Relaxed structures: Co2Si

The amount of Fe in Co2Si was varied, by putting it in place of one Si atom in cells of 24 and 12 atoms. In each cell the atoms and the lattice relaxed.

Co2Si (Pnma), spin-polarized, relaxed in HSE06 (doubtful):
{"group": "Pnma", "cell": {"a": 5.046, "b": 3.712, "c": 7.086}, "sites": [["Co", "4c", 0.0236, 0.25, 0.7747], ["Co", "4c", 0.1839, 0.25, 0.435], ["Si", "4c", 0.2256, 0.25, 0.1073]]}

Fe substituting for Si in Co2Si (Pnma), 12.5% Fe, spin-polarized, relaxed in PBEsol:
24
Lattice="-4.7964 3.6874 -0.0085 4.7964 3.6874 0.0085 -0.0124 -3.6874 -6.9846" pbc="T T T"
Co -1.564 0.922 -6.55
Co 3.214 0.922 -6.524
Si 0.909 0.922 -6.254
Si -3.829 0.922 -6.236
Co -0.21 -0.912 -5.437
Co -0.21 2.756 -5.437
Co 2.194 -0.887 -5.057
Co 2.194 2.731 -5.057
Fe -1.525 0.922 -4.218
Si 3.334 0.922 -4.212
Co 0.809 0.922 -3.92
Co 0.824 4.609 -3.942
Co -0.812 -0.943 -3.038
Co -0.812 2.787 -3.038
Si -3.306 2.746 -2.786
Si 1.49 2.785 -2.777
Co -2.229 4.609 -1.967
Co -2.211 0.922 -1.924
Co 0.185 0.922 -1.525
Co 0.18 4.609 -1.537
Si -0.947 2.764 -0.736
Si 3.849 2.767 -0.727
Co -3.237 2.769 -0.462
Co 1.56 2.762 -0.453

Fe substituting for Si in Co2Si (Pnma), 25% Fe, spin-polarized, relaxed in PBEsol:
12
Lattice="0 -3.6844 0 -4.7903 0 -0.03 -0.0436 0 -7.0274" pbc="T T T"
Co -1.606 -2.763 -6.602
Si -3.905 -2.763 -6.295
Co -0.271 -0.921 -5.438
Co -2.652 -0.921 -5.167
Fe -1.566 -2.763 -4.239
Co -4.004 -2.763 -3.972
Co -0.774 -0.921 -3.047
Si -3.236 -0.921 -2.851
Co -2.216 -2.763 -1.944
Co -4.602 -2.763 -1.566
Si -0.934 -0.921 -0.741
Co -3.237 -0.921 -0.484
